Crystal record: Cd5S4Te (R3m)

The starting structure is that of CdS (F-43m), with 1/5 of the S replaced by Te in one ordered arrangement.

We optimised the atoms and lattice with plane-wave PBEsol in VASP, keeping the symmetry. For comparison we relaxed it with the machine-learned potential MACE-MPA-0.

Computing times, on virtual CPUs of a shared server
Method | k-points | One run
PBEsol (VASP) | 7×7×7 | 5.2 min on 1 CPU
MACE-MPA-0 | n/a | under 1 s on 1 CPU
One run is the wall time to compute the 10-atom cell from scratch, at fixed geometry with those k-points, plus any analysis of its bands, orbitals and charges, which differs between methods.

The formation energy's elemental references include the S8 molecule.

Trigonal, R3m (No. 160, hexagonal axes), with a = 4.210 Å, c = 51.802 Å
S 3a (0, 0, 0.5455), 3a (0, 0, 0.1484), 3a (0, 0, 0.7512), 3a (0, 0, 0.3540)
Cd 3a (0, 0, 0.0055), 3a (0, 0, 0.5939), 3a (0, 0, 0.1972), 3a (0, 0, 0.8000), 3a (0, 0, 0.4029)
Te 3a (0, 0, 0.9514)

Property | PBEsol | MACE-MPA-0
Formation energy (eV/atom) | −0.541 | −0.584
Volume per atom (Å³) | 26.51 | 28.21
Bulk modulus (GPa) | 56 | 45
Shear modulus (GPa) | 14 | 13
Highest TO phonon at Γ (cm⁻¹) | 292 | 267

It has no band gap in PBEsol. The force field Stillinger-Weber disagrees on the shear modulus, giving 35 GPa.

At 0 K, PBEsol finds no imaginary vibration at the zone centre.